Relaxed structures: In2GaAlO6

In In2GaAlO6, every In atom was replaced by Sc, Gd or Lu. Each began in the structure of In2GaAlO6, and the atoms and the lattice relaxed within its symmetry.

In2GaAlO6 (Cm), relaxed in vdW-DF-cx (SIESTA):
{"group": "Cm", "cell": {"a": 12.285, "b": 3.217, "c": 6.003, "beta": 96.2}, "sites": [["Al", "2a", 0.3974, 0.5, 0.1787], ["Ga", "2a", 0.3478, 0, 0.6603], ["In", "2a", 0.068, 0, 0.8581], ["In", "2a", 0.1442, 0.5, 0.3795], ["O", "2a", 0.0078, 0.5, 0.6561], ["O", "2a", 0.1726, 0, 0.1475], ["O", "2a", 0.1891, 0, 0.6215], ["O", "2a", 0.334, 0.5, 0.4323], ["O", "2a", 0.3648, 0.5, 0.8772], ["O", "2a", 0.4743, 0, 0.1887]]}

Sc2GaAlO6 (Cm), relaxed in r2SCAN (VASP):
{"group": "Cm", "cell": {"a": 12.109, "b": 3.159, "c": 5.784, "beta": 95.08}, "sites": [["Al", "2a", 0.0985, 0, 0.8226], ["Ga", "2a", 0.1516, 0.5, 0.3418], ["O", "2a", 0.0231, 0.5, 0.8166], ["O", "2a", 0.1302, 0, 0.1269], ["O", "2a", 0.1706, 0, 0.5753], ["O", "2a", 0.3105, 0.5, 0.367], ["O", "2a", 0.3403, 0.5, 0.8426], ["O", "2a", 0.4871, 0, 0.3436], ["Sc", "2a", 0.3565, 0, 0.616], ["Sc", "2a", 0.4315, 0.5, 0.1476]]}

Sc2GaAlO6 (Cm), relaxed in vdW-DF-cx (SIESTA):
{"group": "Cm", "cell": {"a": 12.101, "b": 3.171, "c": 5.798, "beta": 95.3}, "sites": [["Al", "2a", 0.099, 0, 0.8208], ["Ga", "2a", 0.1517, 0.5, 0.3417], ["O", "2a", 0.0213, 0.5, 0.8161], ["O", "2a", 0.1296, 0, 0.1276], ["O", "2a", 0.1727, 0, 0.5742], ["O", "2a", 0.3124, 0.5, 0.3692], ["O", "2a", 0.3391, 0.5, 0.8428], ["O", "2a", 0.4856, 0, 0.3438], ["Sc", "2a", 0.3575, 0, 0.6166], ["Sc", "2a", 0.431, 0.5, 0.1471]]}

Lu2GaAlO6 (Cm), relaxed in r2SCAN (VASP):
{"group": "Cm", "cell": {"a": 12.169, "b": 3.237, "c": 5.974, "beta": 93.53}, "sites": [["Al", "2a", 0.3932, 0.5, 0.1695], ["Ga", "2a", 0.3494, 0, 0.6578], ["Lu", "2a", 0.0653, 0, 0.8656], ["Lu", "2a", 0.143, 0.5, 0.389], ["O", "2a", 0.0101, 0.5, 0.6514], ["O", "2a", 0.1701, 0, 0.16], ["O", "2a", 0.1937, 0, 0.6397], ["O", "2a", 0.335, 0.5, 0.429], ["O", "2a", 0.3671, 0.5, 0.8725], ["O", "2a", 0.4731, 0, 0.1656]]}

Lu2GaAlO6 (Cm), relaxed in PBEsol (VASP):
{"group": "Cm", "cell": {"a": 12.108, "b": 3.235, "c": 5.968, "beta": 93.68}, "sites": [["Al", "2a", 0.3924, 0.5, 0.1694], ["Ga", "2a", 0.3494, 0, 0.6577], ["Lu", "2a", 0.0658, 0, 0.8657], ["Lu", "2a", 0.1422, 0.5, 0.3885], ["O", "2a", 0.0109, 0.5, 0.6522], ["O", "2a", 0.1708, 0, 0.1605], ["O", "2a", 0.193, 0, 0.6386], ["O", "2a", 0.3344, 0.5, 0.4304], ["O", "2a", 0.3674, 0.5, 0.8711], ["O", "2a", 0.4736, 0, 0.1659]]}

Lu2GaAlO6 (Cm), relaxed in vdW-DF-cx (SIESTA):
{"group": "Cm", "cell": {"a": 12.057, "b": 3.244, "c": 6.014, "beta": 93.68}, "sites": [["Al", "2a", 0.388, 0.5, 0.1679], ["Ga", "2a", 0.3494, 0, 0.6578], ["Lu", "2a", 0.0662, 0, 0.8694], ["Lu", "2a", 0.1416, 0.5, 0.388], ["O", "2a", 0.012, 0.5, 0.6551], ["O", "2a", 0.1768, 0, 0.1594], ["O", "2a", 0.1909, 0, 0.6353], ["O", "2a", 0.3347, 0.5, 0.4332], ["O", "2a", 0.3657, 0.5, 0.8705], ["O", "2a", 0.4747, 0, 0.1635]]}

Sc2GaAlO6 (Cm), held on the lattice of In2GaAlO6, relaxed in r2SCAN (VASP):
{"group": "Cm", "cell": {"a": 12.312, "b": 3.196, "c": 5.948, "beta": 96.65}, "sites": [["Al", "2a", 0.4034, 0.5, 0.1807], ["Ga", "2a", 0.3489, 0, 0.6578], ["O", "2a", 0.0121, 0.5, 0.665], ["O", "2a", 0.1535, 0, 0.1544], ["O", "2a", 0.1898, 0, 0.625], ["O", "2a", 0.3292, 0.5, 0.4217], ["O", "2a", 0.3729, 0.5, 0.8755], ["O", "2a", 0.4742, 0, 0.2009], ["Sc", "2a", 0.0713, 0, 0.8423], ["Sc", "2a", 0.1447, 0.5, 0.3767]]}

Sc2GaAlO6 (Cm), held on the lattice of In2GaAlO6, relaxed in PBEsol (VASP):
{"group": "Cm", "cell": {"a": 12.27, "b": 3.2, "c": 5.952, "beta": 96.65}, "sites": [["Al", "2a", 0.4035, 0.5, 0.1804], ["Ga", "2a", 0.3492, 0, 0.656], ["O", "2a", 0.0138, 0.5, 0.6647], ["O", "2a", 0.1518, 0, 0.1562], ["O", "2a", 0.1896, 0, 0.6248], ["O", "2a", 0.3282, 0.5, 0.4216], ["O", "2a", 0.3745, 0.5, 0.8737], ["O", "2a", 0.4744, 0, 0.2023], ["Sc", "2a", 0.0719, 0, 0.8423], ["Sc", "2a", 0.1432, 0.5, 0.378]]}

Sc2GaAlO6 (Cm), held on the lattice of In2GaAlO6, relaxed in vdW-DF-cx (SIESTA):
{"group": "Cm", "cell": {"a": 12.286, "b": 3.217, "c": 6.003, "beta": 96.2}, "sites": [["Al", "2a", 0.4027, 0.5, 0.1812], ["Ga", "2a", 0.349, 0, 0.6575], ["O", "2a", 0.0146, 0.5, 0.665], ["O", "2a", 0.1536, 0, 0.1547], ["O", "2a", 0.1878, 0, 0.6222], ["O", "2a", 0.3276, 0.5, 0.4234], ["O", "2a", 0.3739, 0.5, 0.875], ["O", "2a", 0.4755, 0, 0.2007], ["Sc", "2a", 0.0718, 0, 0.8437], ["Sc", "2a", 0.1434, 0.5, 0.3766]]}
